Relaxed structures: Hf3Zr3N4

A uniaxial stress strained Hf3Zr3N4 along [001]. Positive strain is tensile. Indices refer to the conventional cell of the ordered crystal (C2/m). On the hexagonal axes of the simpler crystal in which Zr and Hf aren't told apart, [001] is of the type <10-10>. The atoms and the rest of the lattice relaxed, so that the only stress is the imposed one.

Hf3Zr3N4 (C2/m), -3% uniaxial strain along [001], relaxed in PBE (VASP):
{"group": "C2/m", "cell": {"a": 15.917, "b": 3.27, "c": 5.453, "beta": 97.73}, "sites": [["Hf", "2a", 0, 0, 0], ["Hf", "4i", 0.1675, 0, 0.399], ["N", "4i", 0.0828, 0.5, 0.1964], ["N", "4i", 0.0836, 0, 0.6984], ["Zr", "2d", 0, 0.5, 0.5], ["Zr", "4i", 0.1682, 0.5, 0.8972]]}

Hf3Zr3N4 (C2/m), -1.5% uniaxial strain along [001], relaxed in PBE (VASP):
{"group": "C2/m", "cell": {"a": 15.84, "b": 3.258, "c": 5.537, "beta": 97.25}, "sites": [["Hf", "2a", 0, 0, 0], ["Hf", "4i", 0.1674, 0, 0.3947], ["N", "4i", 0.0828, 0.5, 0.1949], ["N", "4i", 0.0836, 0, 0.6968], ["Zr", "2d", 0, 0.5, 0.5], ["Zr", "4i", 0.1679, 0.5, 0.8929]]}

Hf3Zr3N4 (C2/m), +1.5% uniaxial strain along [001], relaxed in PBE (VASP):
{"group": "C2/m", "cell": {"a": 15.7, "b": 3.237, "c": 5.705, "beta": 96.75}, "sites": [["Hf", "2a", 0, 0, 0], ["Hf", "4i", 0.167, 0, 0.3884], ["N", "4i", 0.0829, 0.5, 0.1931], ["N", "4i", 0.0837, 0, 0.695], ["Zr", "2d", 0, 0.5, 0.5], ["Zr", "4i", 0.1673, 0.5, 0.8865]]}

Hf3Zr3N4 (C2/m), +3% uniaxial strain along [001], relaxed in PBE (VASP):
{"group": "C2/m", "cell": {"a": 15.636, "b": 3.23, "c": 5.79, "beta": 96.73}, "sites": [["Hf", "2a", 0, 0, 0], ["Hf", "4i", 0.1667, 0, 0.3862], ["N", "4i", 0.083, 0.5, 0.1928], ["N", "4i", 0.0838, 0, 0.6946], ["Zr", "2d", 0, 0.5, 0.5], ["Zr", "4i", 0.167, 0.5, 0.8845]]}

Hf3Zr3N4 (C2/m), +3% uniaxial strain along [001], other dimensions held, relaxed in PBE (VASP):
{"group": "C2/m", "cell": {"a": 15.773, "b": 3.247, "c": 5.79, "beta": 97.11}, "sites": [["Hf", "2a", 0, 0, 0], ["Hf", "4i", 0.1665, 0, 0.3873], ["N", "4i", 0.0828, 0.5, 0.1934], ["N", "4i", 0.0836, 0, 0.6952], ["Zr", "2d", 0, 0.5, 0.5], ["Zr", "4i", 0.1667, 0.5, 0.8854]]}
